Relaxed structures: MnCo2Si

In MnCo2Si, every Si atom was replaced by Ge or Sb. Each began in the structure of MnCo2Si, and the atoms and the lattice relaxed within its symmetry.

MnCo2Ge (Fm-3m), held on the lattice of MnCo2Si, spin-polarized, relaxed in PBEsol (VASP):
{"group": "Fm-3m", "cell": {"a": 5.56}, "sites": [["Co", "8c", 0.25, 0.25, 0.25], ["Ge", "4b", 0, 0, 0.5], ["Mn", "4a", 0, 0, 0]]}
